Relaxed structures: Ti2IrAl5

In Ti2IrAl5, every Al atom was replaced by Si, Cu or Ge. Each began in the structure of Ti2IrAl5, and the atoms and the lattice relaxed within its symmetry.

Ti2IrAl5 (C222), relaxed in PBEsol (our DFT code):
{"group": "C222", "cell": {"a": 5.46, "b": 8.077, "c": 5.458}, "sites": [["Al", "2a", 0, 0, 0], ["Al", "2b", 0, 0.5, 0], ["Al", "2d", 0, 0, 0.5], ["Al", "4k", 0.25, 0.25, 0.2499], ["Ir", "2c", 0, 0.5, 0.5], ["Ti", "4k", 0.25, 0.25, 0.7416]]}

Ti2IrAl5 (C222), relaxed in rSCAN (VASP):
{"group": "C222", "cell": {"a": 5.481, "b": 8.076, "c": 5.474}, "sites": [["Al", "2a", 0, 0, 0], ["Al", "2b", 0, 0.5, 0], ["Al", "2d", 0, 0, 0.5], ["Al", "4k", 0.25, 0.25, 0.2491], ["Ir", "2c", 0, 0.5, 0.5], ["Ti", "4k", 0.25, 0.25, 0.7416]]}

Ti2IrAl5 (C222), relaxed in TM (VASP):
{"group": "C222", "cell": {"a": 5.46, "b": 8.066, "c": 5.457}, "sites": [["Al", "2a", 0, 0, 0], ["Al", "2b", 0, 0.5, 0], ["Al", "2d", 0, 0, 0.5], ["Al", "4k", 0.25, 0.25, 0.2496], ["Ir", "2c", 0, 0.5, 0.5], ["Ti", "4k", 0.25, 0.25, 0.7421]]}

Ti2IrSi5 (C222), relaxed in PBEsol (our DFT code):
{"group": "C222", "cell": {"a": 4.953, "b": 8.095, "c": 5.384}, "sites": [["Ir", "2c", 0, 0.5, 0.5], ["Si", "2a", 0, 0, 0], ["Si", "2b", 0, 0.5, 0], ["Si", "2d", 0, 0, 0.5], ["Si", "4k", 0.25, 0.25, 0.2979], ["Ti", "4k", 0.25, 0.25, 0.8112]]}

Ti2IrSi5 (C222), relaxed in rSCAN (VASP):
{"group": "C222", "cell": {"a": 4.941, "b": 8.121, "c": 5.464}, "sites": [["Ir", "2c", 0, 0.5, 0.5], ["Si", "2a", 0, 0, 0], ["Si", "2b", 0, 0.5, 0], ["Si", "2d", 0, 0, 0.5], ["Si", "4k", 0.25, 0.25, 0.3008], ["Ti", "4k", 0.25, 0.25, 0.8155]]}

Ti2IrSi5 (C222), relaxed in TM (VASP):
{"group": "C222", "cell": {"a": 4.971, "b": 8.091, "c": 5.343}, "sites": [["Ir", "2c", 0, 0.5, 0.5], ["Si", "2a", 0, 0, 0], ["Si", "2b", 0, 0.5, 0], ["Si", "2d", 0, 0, 0.5], ["Si", "4k", 0.25, 0.25, 0.296], ["Ti", "4k", 0.25, 0.25, 0.8075]]}

Ti2IrCu5 (C222), relaxed in PBEsol (our DFT code):
{"group": "C222", "cell": {"a": 5.233, "b": 7.398, "c": 5.286}, "sites": [["Cu", "2a", 0, 0, 0], ["Cu", "2b", 0, 0.5, 0], ["Cu", "2d", 0, 0, 0.5], ["Cu", "4k", 0.25, 0.25, 0.2259], ["Ir", "2c", 0, 0.5, 0.5], ["Ti", "4k", 0.25, 0.25, 0.7337]]}

Ti2IrCu5 (C222), relaxed in rSCAN (VASP):
{"group": "C222", "cell": {"a": 5.258, "b": 7.437, "c": 5.327}, "sites": [["Cu", "2a", 0, 0, 0], ["Cu", "2b", 0, 0.5, 0], ["Cu", "2d", 0, 0, 0.5], ["Cu", "4k", 0.25, 0.25, 0.222], ["Ir", "2c", 0, 0.5, 0.5], ["Ti", "4k", 0.25, 0.25, 0.7313]]}

Ti2IrCu5 (C222), relaxed in TM (VASP):
{"group": "C222", "cell": {"a": 5.251, "b": 7.416, "c": 5.28}, "sites": [["Cu", "2a", 0, 0, 0], ["Cu", "2b", 0, 0.5, 0], ["Cu", "2d", 0, 0, 0.5], ["Cu", "4k", 0.25, 0.25, 0.2305], ["Ir", "2c", 0, 0.5, 0.5], ["Ti", "4k", 0.25, 0.25, 0.7367]]}

Ti2IrGe5 (C222), unstable to distortion according to a learned potential, relaxed in PBEsol (our DFT code):
{"group": "C222", "cell": {"a": 5.09, "b": 8.461, "c": 5.653}, "sites": [["Ge", "2a", 0, 0, 0], ["Ge", "2b", 0, 0.5, 0], ["Ge", "2d", 0, 0, 0.5], ["Ge", "4k", 0.25, 0.25, 0.3023], ["Ir", "2c", 0, 0.5, 0.5], ["Ti", "4k", 0.25, 0.25, 0.8164]]}

Ti2IrGe5 (C222), unstable to distortion according to a learned potential, relaxed in rSCAN (VASP):
{"group": "C222", "cell": {"a": 5.067, "b": 8.502, "c": 5.781}, "sites": [["Ge", "2a", 0, 0, 0], ["Ge", "2b", 0, 0.5, 0], ["Ge", "2d", 0, 0, 0.5], ["Ge", "4k", 0.25, 0.25, 0.3042], ["Ir", "2c", 0, 0.5, 0.5], ["Ti", "4k", 0.25, 0.25, 0.8215]]}

Ti2IrGe5 (C222), unstable to distortion according to a learned potential, relaxed in TM (VASP):
{"group": "C222", "cell": {"a": 5.106, "b": 8.452, "c": 5.604}, "sites": [["Ge", "2a", 0, 0, 0], ["Ge", "2b", 0, 0.5, 0], ["Ge", "2d", 0, 0, 0.5], ["Ge", "4k", 0.25, 0.25, 0.3033], ["Ir", "2c", 0, 0.5, 0.5], ["Ti", "4k", 0.25, 0.25, 0.8143]]}

Ti2IrSi5 (C222), held on the lattice of Ti2IrAl5, relaxed in r2SCAN (our DFT code):
{"group": "C222", "cell": {"a": 5.483, "b": 8.081, "c": 5.477}, "sites": [["Ir", "2c", 0, 0.5, 0.5], ["Si", "2a", 0, 0, 0], ["Si", "2b", 0, 0.5, 0], ["Si", "2d", 0, 0, 0.5], ["Si", "4k", 0.25, 0.25, 0.3003], ["Ti", "4k", 0.25, 0.25, 0.8074]]}

Ti2IrSi5 (C222), held on the lattice of Ti2IrAl5, relaxed in PBEsol (our DFT code):
{"group": "C222", "cell": {"a": 5.46, "b": 8.077, "c": 5.458}, "sites": [["Ir", "2c", 0, 0.5, 0.5], ["Si", "2a", 0, 0, 0], ["Si", "2b", 0, 0.5, 0], ["Si", "2d", 0, 0, 0.5], ["Si", "4k", 0.25, 0.25, 0.2981], ["Ti", "4k", 0.25, 0.25, 0.8051]]}

Ti2IrSi5 (C222), held on the lattice of Ti2IrAl5, relaxed in rSCAN (VASP):
{"group": "C222", "cell": {"a": 5.481, "b": 8.076, "c": 5.474}, "sites": [["Ir", "2c", 0, 0.5, 0.5], ["Si", "2a", 0, 0, 0], ["Si", "2b", 0, 0.5, 0], ["Si", "2d", 0, 0, 0.5], ["Si", "4k", 0.25, 0.25, 0.3012], ["Ti", "4k", 0.25, 0.25, 0.8088]]}

Ti2IrSi5 (C222), held on the lattice of Ti2IrAl5, relaxed in TM (VASP):
{"group": "C222", "cell": {"a": 5.461, "b": 8.066, "c": 5.457}, "sites": [["Ir", "2c", 0, 0.5, 0.5], ["Si", "2a", 0, 0, 0], ["Si", "2b", 0, 0.5, 0], ["Si", "2d", 0, 0, 0.5], ["Si", "4k", 0.25, 0.25, 0.296], ["Ti", "4k", 0.25, 0.25, 0.8024]]}
